Relaxed structures: Sn4S4Se3Te

A uniaxial stress strained Sn4S4Se3Te along [11-20]. Positive strain is tensile. Indices refer to the conventional cell of the ordered crystal (P3m1). The atoms and the rest of the lattice relaxed, so that the only stress is the imposed one.

Sn4S4Se3Te (P3m1), -1% uniaxial strain along [11-20], relaxed in PBE+D3(BJ) (VASP):
{"group": "Cm", "cell": {"a": 6.554, "b": 3.734, "c": 24.031, "beta": 90.03}, "sites": [["S", "2a", 0.1652, 0.5, 0.1357], ["S", "2a", 0.1652, 0.5, 0.6187], ["S", "2a", 0.3315, 0, 0.4978], ["S", "2a", 0.3351, 0, 0.2504], ["Se", "2a", 0.0011, 0, 0.3781], ["Se", "2a", 0.3308, 0, 0.0075], ["Se", "2a", 0.3367, 0, 0.7336], ["Sn", "2a", 0.1684, 0.5, 0.3111], ["Sn", "2a", 0.1688, 0.5, 0.8009], ["Sn", "2a", 0.4983, 0.5, 0.0756], ["Sn", "2a", 0.4985, 0.5, 0.5582], ["Te", "2a", 0.0002, 0, 0.8823]]}

Sn4S4Se3Te (P3m1), +1% uniaxial strain along [11-20], relaxed in PBE+D3(BJ) (VASP):
{"group": "Cm", "cell": {"a": 6.511, "b": 3.81, "c": 23.89, "beta": 90.01}, "sites": [["S", "2a", 0.1649, 0.5, 0.4978], ["S", "2a", 0.1686, 0.5, 0.2504], ["S", "2a", 0.3317, 0, 0.6187], ["S", "2a", 0.3319, 0, 0.1359], ["Se", "2a", 0.0013, 0, 0.3781], ["Se", "2a", 0.1643, 0.5, 0.0076], ["Se", "2a", 0.1699, 0.5, 0.7335], ["Sn", "2a", 0.3351, 0, 0.8008], ["Sn", "2a", 0.3352, 0, 0.3111], ["Sn", "2a", 0.4983, 0.5, 0.0757], ["Sn", "2a", 0.4984, 0.5, 0.5581], ["Te", "2a", 0.0003, 0, 0.8822]]}

Sn4S4Se3Te (P3m1), +2% uniaxial strain along [11-20], relaxed in PBE+D3(BJ) (VASP):
{"group": "Cm", "cell": {"a": 6.49, "b": 3.848, "c": 23.82, "beta": 90.06}, "sites": [["S", "2a", 0.1633, 0.5, 0.4978], ["S", "2a", 0.1702, 0.5, 0.2504], ["S", "2a", 0.3304, 0, 0.136], ["S", "2a", 0.3305, 0, 0.6187], ["Se", "2a", 0.0026, 0, 0.3782], ["Se", "2a", 0.1617, 0.5, 0.0076], ["Se", "2a", 0.1732, 0.5, 0.7333], ["Sn", "2a", 0.3369, 0, 0.3112], ["Sn", "2a", 0.3372, 0, 0.8006], ["Sn", "2a", 0.4964, 0.5, 0.0758], ["Sn", "2a", 0.4971, 0.5, 0.5581], ["Te", "2a", 0.0005, 0, 0.8822]]}

Sn4S4Se3Te (P3m1), +2% uniaxial strain along [11-20], other dimensions held, relaxed in PBE+D3(BJ) (VASP):
{"group": "Cm", "cell": {"a": 6.534, "b": 3.848, "c": 23.969, "beta": 90.0}, "sites": [["S", "2a", 0.1646, 0.5, 0.5015], ["S", "2a", 0.1692, 0.5, 0.7492], ["S", "2a", 0.3312, 0, 0.3817], ["S", "2a", 0.3313, 0, 0.8648], ["Se", "2a", 0.0018, 0, 0.6224], ["Se", "2a", 0.1636, 0.5, 0.992], ["Se", "2a", 0.1711, 0.5, 0.266], ["Sn", "2a", 0.3357, 0, 0.1991], ["Sn", "2a", 0.3359, 0, 0.6889], ["Sn", "2a", 0.4978, 0.5, 0.9244], ["Sn", "2a", 0.498, 0.5, 0.4417], ["Te", "2a", 0.4998, 0.5, 0.1183]]}
